Cubic Mn4Ru8SbAs3 from first principles

This crystal was modelled from MnRu2Sb (Fm-3m) by replacing 75% of the Sb by As in an ordered pattern.

How was it computed?
PBEsol: plane-wave DFT (VASP), gave the structure
MACE-MPA-0: machine-learned potential, relaxed for itself

Computing times, on virtual CPUs of a shared Intel Xeon server
Method | k-points | One run
PBEsol (VASP) | 5×5×5 | not given
MACE-MPA-0 | n/a | under 1 s on 1 CPU
PBEsol+DMFT (w2dynamics) | 6×6×6 | 20 min on 8 CPUs
One run is the wall time to compute the 16-atom cell from scratch, at fixed geometry with those k-points, plus any analysis of its bands, orbitals and charges, which differs between methods. DMFT's k-points and times are for primitive cells, which can have fewer atoms, and one run covers its bands and all the iterations of its loop.

The formation energy's elemental references include antiferromagnetic fcc Mn. The orbital moments come from the runs for the magnetic anisotropy, which add spin-orbit coupling to each method's collinear density on a finer k-mesh than the one listed (in the first method, 8×8×8), with the spins along a cube axis. The element is Mn. Such a moment is a mean over its atoms, is positive along an atom's spin, and counts only what lies near the atom, in a way that differs between programs. In tests, PBEsol's were about right for Ni, but 25 to 40% below the measured ones for Fe and Co. Bulk Mn4Ru8SbAs3 was computed with parallel spins. At its relaxed geometry under PBEsol, the lower of two antiparallel starts ends about 45 meV per magnetic atom higher, and no other order was tried.

Where are the atoms?
data_Mn4Ru8SbAs3
_symmetry_space_group_name_H-M 'Pm-3m'
_symmetry_Int_Tables_number 221
_cell_length_a 6.012
_cell_length_b 6.012
_cell_length_c 6.012
_cell_angle_alpha 90
_cell_angle_beta 90
_cell_angle_gamma 90
loop_
_atom_site_label
_atom_site_fract_x
_atom_site_fract_y
_atom_site_fract_z
Mn1 0 0 0.5
Mn2 0.5 0.5 0.5
Ru1 0.2557 0.2557 0.2557
As1 0 0.5 0.5
Sb1 0 0 0

What does the calculation predict?
Method | Formation energy (eV/atom) | Spin moment per atom (μB) | Volume per atom (Å³) | Orbital moment of the most magnetic element (μB)
PBEsol | −0.086 | 1.00 | 13.58 | 0.035
MACE-MPA-0 | −0.138 | n/a | 14.15 | n/a

It has no band gap in PBEsol, and the states at the Fermi level are mainly Ru d and Mn d. Dynamical mean-field theory (PBEsol+DMFT in w2dynamics; U = 6 eV and J = 0.76 eV on Mn d; U = 4.7 eV and J = 0.62 eV on Ru d; a static U of 2 eV on As p and 2 eV on Sb p) describes the paramagnet at 600 K. Such results depend on U and J, and some true Mott insulators stay metals. The paramagnet is a bad metal, in which d electrons of Mn scatter too strongly to form quasiparticles, so it has no mass enhancement. It has unscreened d moments of up to 3.6 μB.

What is known of its stability?
At 0 K, MACE-MPA-0 finds no imaginary vibration at the zone centre. Its PBEsol energy of mixing from MnRu2Sb and MnRu2As in the Fm-3m structure is +8 meV/atom.